Relaxed structures: ZrPtSe3Te

In ZrPtSe3Te at 1.5 GPa, every Zr atom was replaced by Ti, Mo or Hf. Each began in the structure of ZrPtSe3Te, and the atoms and the lattice relaxed at 1.5 GPa within its symmetry.

ZrPtSe3Te (Cm), at 1.5 GPa, relaxed in r2SCAN+rVV10 (VASP):
{"group": "Cm", "cell": {"a": 13.954, "b": 3.728, "c": 6.252, "beta": 115.82}, "sites": [["Pt", "2a", 0.0047, 0, 0.0334], ["Se", "2a", 0.1307, 0.5, 0.2862], ["Se", "2a", 0.3548, 0.5, 0.1877], ["Se", "2a", 0.3981, 0, 0.7593], ["Te", "2a", 0.1262, 0, 0.7989], ["Zr", "2a", 0.4855, 0, 0.4345]]}

TiPtSe3Te (Cm), at 1.5 GPa, relaxed in r2SCAN+rVV10 (VASP):
{"group": "Cm", "cell": {"a": 13.647, "b": 3.63, "c": 6.129, "beta": 116.56}, "sites": [["Pt", "2a", 0.0033, 0, 0.0322], ["Se", "2a", 0.1317, 0.5, 0.3051], ["Se", "2a", 0.3585, 0.5, 0.2015], ["Se", "2a", 0.3966, 0, 0.7394], ["Te", "2a", 0.1232, 0, 0.7886], ["Ti", "2a", 0.4867, 0, 0.4331]]}

TiPtSe3Te (Cm), at 1.5 GPa, relaxed in rev-vdW-DF2 (Quantum ESPRESSO):
{"group": "Cm", "cell": {"a": 13.463, "b": 3.627, "c": 6.126, "beta": 116.96}, "sites": [["Pt", "2a", 0.0034, 0, 0.0372], ["Se", "2a", 0.137, 0.5, 0.3135], ["Se", "2a", 0.354, 0.5, 0.1979], ["Se", "2a", 0.3945, 0, 0.7353], ["Te", "2a", 0.125, 0, 0.7879], ["Ti", "2a", 0.4861, 0, 0.4281]]}

MoPtSe3Te (Cm), at 1.5 GPa, relaxed in r2SCAN+rVV10 (VASP):
{"group": "Cm", "cell": {"a": 13.394, "b": 3.573, "c": 6.124, "beta": 117.1}, "sites": [["Mo", "2a", 0.4911, 0, 0.4299], ["Pt", "2a", 0.4994, 0.5, 0.0391], ["Se", "2a", 0.1448, 0.5, 0.3281], ["Se", "2a", 0.3518, 0.5, 0.192], ["Se", "2a", 0.3929, 0, 0.721], ["Te", "2a", 0.12, 0, 0.7899]]}

MoPtSe3Te (Cm), at 1.5 GPa, relaxed in rev-vdW-DF2 (Quantum ESPRESSO):
{"group": "Cm", "cell": {"a": 13.184, "b": 3.58, "c": 6.133, "beta": 117.45}, "sites": [["Mo", "2a", 0.49, 0, 0.4262], ["Pt", "2a", 0.4994, 0.5, 0.0438], ["Se", "2a", 0.1507, 0.5, 0.3374], ["Se", "2a", 0.3473, 0.5, 0.1863], ["Se", "2a", 0.39, 0, 0.7162], ["Te", "2a", 0.1226, 0, 0.7901]]}

HfPtSe3Te (Cm), at 1.5 GPa, relaxed in r2SCAN+rVV10 (VASP):
{"group": "Cm", "cell": {"a": 13.952, "b": 3.714, "c": 6.238, "beta": 115.84}, "sites": [["Hf", "2a", 0.4858, 0, 0.4378], ["Pt", "2a", 0.0044, 0, 0.0306], ["Se", "2a", 0.1292, 0.5, 0.2876], ["Se", "2a", 0.3571, 0.5, 0.1925], ["Se", "2a", 0.3978, 0, 0.755], ["Te", "2a", 0.1257, 0, 0.7964]]}

HfPtSe3Te (Cm), at 1.5 GPa, relaxed in rev-vdW-DF2 (Quantum ESPRESSO):
{"group": "Cm", "cell": {"a": 13.864, "b": 3.699, "c": 6.214, "beta": 115.8}, "sites": [["Hf", "2a", 0.4854, 0, 0.4327], ["Pt", "2a", 0.0045, 0, 0.0355], ["Se", "2a", 0.1337, 0.5, 0.2938], ["Se", "2a", 0.3531, 0.5, 0.1899], ["Se", "2a", 0.3962, 0, 0.7526], ["Te", "2a", 0.1272, 0, 0.7954]]}
